Crystal record: MgNiTi4O8 (F-43m)

This crystal was modelled from MgNiCr4O8 (I-4m2; itself made from NiCr2O4 by substitution) by replacing Cr by Ti.

Method
The geometry is from PBEsol (VASP, 520 eV cutoff) under symmetry constraints. Values from the machine-learned potential PET-OMat-S follow a separate relaxation.

Computing times, on virtual CPUs of a shared server
Method | k-points | One run
PBEsol (VASP) | 8×8×8 | 2.3 min on 2 CPUs
PET-OMat-S | n/a | under 1 s on 1 CPU
One run is the wall time to compute the 14-atom cell from scratch, at fixed geometry with those k-points, plus any analysis of its bands, orbitals and charges, which differs between methods.

The density of states is a broadened average over interpolated bands, and can be 20% or more from the value at the Fermi level itself. The properties listed below are for a state with no moment on Ni.

Properties
Method | Formation energy (eV/atom) | Volume per atom (Å³) | Bulk modulus (GPa) | Density of states within 0.4 eV of E_F (states/eV per atom)
PBEsol | −2.709 | 10.53 | n/a | 0.55
PET-OMat-S | n/a | 11.16 | 153 | n/a

It has no band gap in PBEsol, and the states at the Fermi level are mainly Ti d.

Stability
At 0 K, PET-OMat-S finds no imaginary vibration at the zone centre.

Structure
Cubic, F-43m (No. 216), with a = 8.387 Å
O 16e (0.117, 0.117, 0.383), 16e (0.136, 0.136, 0.864)
Mg 4a (0, 0, 0)
Ti 16e (0.122, 0.122, 0.622)
Ni 4c (1/4, 1/4, 1/4)